Relaxed structures: GaAlNAs

One point defect at a time was put into GaAlNAs: As-on-N antisite; Ga vacancy. The perfect cell has 28 atoms. Its lattice was held, and the atoms relaxed.

A neutral As-on-N antisite in GaAlNAs (R3m), 28-atom cell, relaxed in PBEsol (VASP):
{"group": "R3", "cell": {"a": 9.445, "c": 17.947}, "sites": [["Al", "3a", 0, 0, 0.4211], ["Al", "9b", 0.045, 0.8103, 0.1162], ["Al", "9b", 0.1451, 0.4294, 0.4467], ["As", "3a", 0, 0, 0.0515], ["As", "3a", 0, 0, 0.5527], ["As", "9b", 0.0486, 0.8065, 0.7197], ["As", "9b", 0.1319, 0.4129, 0.0476], ["Ga", "3a", 0, 0, 0.9156], ["Ga", "9b", 0.055, 0.7791, 0.5861], ["Ga", "9b", 0.1377, 0.4282, 0.9152], ["N", "9b", 0.0374, 0.8101, 0.2205], ["N", "9b", 0.1522, 0.4391, 0.5511]]}

A neutral Ga vacancy in GaAlNAs (R3m), 28-atom cell, relaxed in PBEsol (VASP):
{"group": "R3", "cell": {"a": 9.445, "c": 17.947}, "sites": [["Al", "3a", 0, 0, 0.1645], ["Al", "9b", 0.0403, 0.8205, 0.8298], ["Al", "9b", 0.1362, 0.4197, 0.1663], ["As", "3a", 0, 0, 0.7468], ["As", "9b", 0.0465, 0.8104, 0.4333], ["As", "9b", 0.1493, 0.4253, 0.7628], ["Ga", "9b", 0.0507, 0.8176, 0.2958], ["Ga", "9b", 0.1335, 0.434, 0.6287], ["N", "3a", 0, 0, 0.268], ["N", "9b", 0.0362, 0.8033, 0.9332], ["N", "9b", 0.0971, 0.3705, 0.2638]]}
